Relaxed structures: SnGeTe3

In SnGeTe3, every Te atom was replaced by S or Se. Each began in the structure of SnGeTe3, and the atoms and the lattice relaxed within its symmetry.

SnGeTe3 (P-31m), relaxed in rVV10 (Quantum ESPRESSO):
{"group": "P-31m", "cell": {"a": 7.311, "c": 7.036}, "sites": [["Ge", "2e", 0, 0, 0.1759], ["Sn", "2c", "1/3", "2/3", 0], ["Te", "6k", 0, 0.3435, 0.2894]]}

SnGeS3 (P-31m), unstable to distortion according to a learned potential, relaxed in rVV10 (Quantum ESPRESSO):
{"group": "P-31m", "cell": {"a": 6.512, "c": 6.448}, "sites": [["Ge", "2e", 0, 0, 0.1872], ["S", "6k", 0, 0.3338, 0.2811], ["Sn", "2c", "1/3", "2/3", 0]]}
